Relaxed structures: Ga4PAs2Sb

Films of Ga4PAs2Sb with (010) faces were cut to different thicknesses. Each has the bulk's composition, and bare surfaces. Indices refer to the conventional cell of the ordered crystal (Cm). On the hexagonal axes of the simpler crystal in which P and Sb aren't told apart, (010) is of the type {11-20}. The in-plane lattice was held at the bulk's, and all atoms relaxed.

Ga4PAs2Sb (Cm), relaxed in PBE (VASP):
{"group": "Cm", "cell": {"a": 13.585, "b": 4.105, "c": 7.117, "beta": 100.05}, "sites": [["As", "2a", 0.3099, 0.5, 0.9299], ["As", "2a", 0.3151, 0, 0.4473], ["Ga", "2a", 0.0008, 0.5, 0.5207], ["Ga", "2a", 0.242, 0, 0.7495], ["Ga", "2a", 0.2617, 0.5, 0.2536], ["Ga", "2a", 0.4958, 0.5, 0.975], ["P", "2a", 0.0615, 0, 0.6862], ["Sb", "2a", 0.0632, 0.5, 0.1876]]}

The (010) surface of Ga4PAs2Sb (Cm), 4.1 Å film, relaxed in PBE (VASP):
16
Lattice="7.117 0 0 -2.3709 13.3766 0 0 0 15.0525" pbc="T T F"
Sb 3.384 12.409 5.913
As 3.346 2.473 6.304
As -1.33 8.979 6.271
P 1.004 5.733 6.538
Ga 3.652 0.162 7.109
Ga 3.744 10.061 7.137
Ga 1.359 3.538 7.334
Ga -0.92 6.807 7.38
Ga 0.265 0.119 7.672
Ga 0.173 10.226 7.719
Ga 4.93 3.372 7.915
Ga 2.466 6.85 7.943
P -0.182 12.422 8.515
As 2.16 9.162 8.748
As -0.144 2.291 8.781
Sb 4.57 5.721 9.139

The (010) surface of Ga4PAs2Sb (Cm), 6.2 Å film, relaxed in PBE (VASP):
24
Lattice="7.117 0 0 -2.3709 13.3766 0 0 0 17.105" pbc="T T F"
Sb 3.572 12.584 6.106
As 3.428 2.493 6.281
As -1.033 9.245 6.292
P 1.225 5.844 6.381
Ga -0.837 6.854 6.845
Ga 3.564 0.119 6.907
Ga 1.283 3.545 6.927
Ga 3.824 10.049 6.874
As -0.224 2.386 8.553
Ga 4.428 3.027 8.553
Sb 4.588 5.704 8.553
Ga 2.052 6.55 8.553
As 2.242 9.075 8.553
Ga -0.13 9.988 8.553
P -0.179 12.437 8.553
Ga 4.636 13.23 8.553
Ga 3.564 0.119 10.198
Ga 1.283 3.545 10.179
Ga 3.824 10.049 10.231
Ga -0.837 6.854 10.26
P 1.225 5.844 10.725
As 3.428 2.493 10.824
As -1.033 9.245 10.813
Sb 3.572 12.584 10.999

The (010) surface of Ga4PAs2Sb (Cm), 8.2 Å film, relaxed in PBE (VASP):
32
Lattice="7.117 0 0 -2.3709 13.3766 0 0 0 19.1576" pbc="T T F"
Sb 3.563 12.561 6.028
As 3.48 2.494 6.294
As -1.081 9.247 6.277
P 1.227 5.862 6.385
Ga -0.819 6.881 6.925
Ga 3.653 0.15 7.027
Ga 1.383 3.594 7.03
Ga 3.814 10.075 6.964
Ga -2.353 13.313 8.339
Ga 4.609 3.114 8.442
Ga 2.101 6.606 8.483
Ga -0.116 10.036 8.457
As -0.093 2.433 8.606
Sb 4.634 5.767 8.618
As 2.225 9.101 8.6
P -0.119 12.468 8.618
P 1.067 5.779 10.54
Sb 3.448 12.455 10.539
As 3.411 2.413 10.558
As -1.278 9.122 10.552
Ga 1.069 3.348 10.7
Ga 3.423 9.802 10.715
Ga 0.916 13.295 10.675
Ga -1.168 6.625 10.818
Ga 2.468 6.838 12.13
Ga 0.197 10.282 12.128
Ga 0.366 0.193 12.232
Ga 4.999 3.387 12.194
P 0.042 12.55 12.773
As 0.104 2.558 12.88
As 2.295 9.182 12.864
Sb 4.748 5.873 13.129

The (010) surface of Ga4PAs2Sb (Cm), 10.3 Å film, relaxed in PBE (VASP):
40
Lattice="7.117 0 0 -2.3709 13.3766 0 0 0 21.2101" pbc="T T F"
Sb 3.58 12.578 6.049
As 3.489 2.509 6.314
As -1.025 9.287 6.301
P 1.287 5.894 6.426
Ga -0.77 6.912 6.878
Ga 3.659 0.162 7.019
Ga 1.39 3.615 7.019
Ga 3.855 10.088 6.954
Ga 4.751 13.316 8.384
Ga 4.585 3.109 8.492
Sb 4.654 5.764 8.505
Ga -0.074 10.053 8.502
As -0.115 2.438 8.56
Ga 2.14 6.613 8.554
As 2.263 9.108 8.577
P -0.121 12.474 8.597
As 3.392 2.424 10.605
Ga 1.049 3.357 10.605
P 1.12 5.794 10.605
Ga -1.095 6.677 10.605
As -1.17 9.177 10.605
Ga 3.527 9.854 10.605
Sb 3.481 12.513 10.605
Ga 0.917 13.308 10.605
As -0.115 2.438 12.65
As 2.263 9.108 12.633
P -0.121 12.474 12.613
Ga 4.585 3.109 12.718
Sb 4.654 5.764 12.706
Ga 2.14 6.613 12.656
Ga -0.074 10.053 12.708
Ga 4.751 13.316 12.827
Ga 3.659 0.162 14.191
Ga 1.39 3.615 14.191
Ga -0.77 6.912 14.332
Ga 3.855 10.088 14.256
P 1.287 5.894 14.784
As 3.489 2.509 14.896
As -1.025 9.287 14.909
Sb 3.58 12.578 15.161
